Relaxed structures: TiTa2W3

Films of TiTa2W3 with (100) faces were cut to different thicknesses. Each has the bulk's composition, and bare surfaces. Indices refer to the conventional cell of the ordered crystal (P2/m). The in-plane lattice was held at the bulk's, and all atoms relaxed.

The (100) surface of TiTa2W3 (P2/m), 5.6 Å film, relaxed in PBE (Quantum ESPRESSO):
12
Lattice="4.538 0 0 0 7.8998 0 0 0 17.7112" pbc="T T F"
Ta 0 1.317 6.743
W 2.269 5.3 6.956
Ti 0 3.939 7.473
W 2.269 0.056 7.579
Ta 0 6.588 8.223
W 2.269 2.688 8.26
Ta 0 1.382 9.489
W 2.269 5.283 9.451
W 2.269 0.014 10.133
Ti 0 4.031 10.238
W 2.269 2.67 10.755
Ta 0 6.653 10.968

The (100) surface of TiTa2W3 (P2/m), 8.4 Å film, relaxed in PBE (Quantum ESPRESSO):
18
Lattice="4.538 0 0 0 7.8998 0 0 0 20.5144" pbc="T T F"
Ta 0 1.289 6.715
W 2.269 5.28 6.931
W 2.269 0.037 7.549
Ti 0 3.941 7.504
W 2.269 2.658 8.288
Ta 0 6.628 8.271
Ta 0 1.399 9.372
W 2.269 5.272 9.404
W 2.269 0.047 10.257
Ti 0 3.997 10.257
W 2.269 2.721 11.11
Ta 0 6.595 11.142
Ta 0 1.366 12.243
W 2.269 5.336 12.227
W 2.269 0.057 12.965
Ti 0 4.052 13.01
W 2.269 2.713 13.584
Ta 0 6.704 13.799

The (100) surface of TiTa2W3 (P2/m), 11.2 Å film, relaxed in PBE (Quantum ESPRESSO):
24
Lattice="4.538 0 0 0 7.8998 0 0 0 23.3176" pbc="T T F"
Ta 0 1.27 6.71
W 2.269 5.283 6.928
Ti 0 3.927 7.456
W 2.269 0.039 7.572
W 2.269 2.672 8.303
Ta 0 6.603 8.259
Ta 0 1.387 9.348
W 2.269 5.288 9.406
W 2.269 0.048 10.244
Ti 0 3.982 10.276
W 2.269 2.729 11.174
Ta 0 6.612 11.174
Ta 0 1.405 12.143
W 2.269 5.288 12.144
Ti 0 4.035 13.042
W 2.269 0.069 13.074
W 2.269 2.729 13.912
Ta 0 6.63 13.97
W 2.269 5.345 15.015
Ta 0 1.414 15.059
W 2.269 0.078 15.745
Ti 0 4.09 15.862
W 2.269 2.733 16.39
Ta 0 6.747 16.607
